Relaxed structures: TaSiAs

Biaxial strain was applied to TaSiAs in the (001) plane. Positive strain is tensile. The atoms and the rest of the lattice relaxed, so that the only stress is the imposed one.

TaSiAs (P4/nmm), -0.5% biaxial strain in the (001) plane, relaxed in PBEsol (GPAW):
{"group": "P4/nmm", "origin": 2, "cell": {"a": 3.464, "c": 7.879}, "sites": [["As", "2c", 0.25, 0.25, 0.39], ["Si", "2a", 0.25, 0.75, 0], ["Ta", "2c", 0.25, 0.25, 0.7454]]}

TaSiAs (P4/nmm), -0.5% biaxial strain in the (001) plane, relaxed in r2SCAN (VASP):
{"group": "P4/nmm", "origin": 2, "cell": {"a": 3.485, "c": 7.9}, "sites": [["As", "2c", 0.25, 0.25, 0.3881], ["Si", "2a", 0.25, 0.75, 0], ["Ta", "2c", 0.25, 0.25, 0.7459]]}

TaSiAs (P4/nmm), +0.5% biaxial strain in the (001) plane, relaxed in PBEsol (GPAW):
{"group": "P4/nmm", "origin": 2, "cell": {"a": 3.499, "c": 7.838}, "sites": [["As", "2c", 0.25, 0.25, 0.3891], ["Si", "2a", 0.25, 0.75, 0], ["Ta", "2c", 0.25, 0.25, 0.745]]}

TaSiAs (P4/nmm), +0.5% biaxial strain in the (001) plane, relaxed in r2SCAN (VASP):
{"group": "P4/nmm", "origin": 2, "cell": {"a": 3.52, "c": 7.859}, "sites": [["As", "2c", 0.25, 0.25, 0.3875], ["Si", "2a", 0.25, 0.75, 0], ["Ta", "2c", 0.25, 0.25, 0.7453]]}

TaSiAs (P4/nmm), +1% biaxial strain in the (001) plane, relaxed in PBEsol (GPAW):
{"group": "P4/nmm", "origin": 2, "cell": {"a": 3.516, "c": 7.817}, "sites": [["As", "2c", 0.25, 0.25, 0.3887], ["Si", "2a", 0.25, 0.75, 0], ["Ta", "2c", 0.25, 0.25, 0.7447]]}

TaSiAs (P4/nmm), +1% biaxial strain in the (001) plane, relaxed in LDA (Quantum ESPRESSO):
{"group": "P4/nmm", "origin": 2, "cell": {"a": 3.492, "c": 7.758}, "sites": [["As", "2c", 0.25, 0.25, 0.3877], ["Si", "2a", 0.25, 0.75, 0], ["Ta", "2c", 0.25, 0.25, 0.745]]}

TaSiAs (P4/nmm), +1% biaxial strain in the (001) plane, relaxed in r2SCAN (VASP):
{"group": "P4/nmm", "origin": 2, "cell": {"a": 3.537, "c": 7.837}, "sites": [["As", "2c", 0.25, 0.25, 0.3874], ["Si", "2a", 0.25, 0.75, 0], ["Ta", "2c", 0.25, 0.25, 0.745]]}

TaSiAs (P4/nmm), +1% biaxial strain in the (001) plane, other dimensions held, relaxed in PBEsol (GPAW):
{"group": "P4/nmm", "origin": 2, "cell": {"a": 3.516, "c": 7.858}, "sites": [["As", "2c", 0.25, 0.25, 0.3888], ["Si", "2a", 0.25, 0.75, 0], ["Ta", "2c", 0.25, 0.25, 0.745]]}

TaSiAs (P4/nmm), +1% biaxial strain in the (001) plane, other dimensions held, relaxed in r2SCAN (VASP):
{"group": "P4/nmm", "origin": 2, "cell": {"a": 3.537, "c": 7.88}, "sites": [["As", "2c", 0.25, 0.25, 0.3871], ["Si", "2a", 0.25, 0.75, 0], ["Ta", "2c", 0.25, 0.25, 0.7454]]}
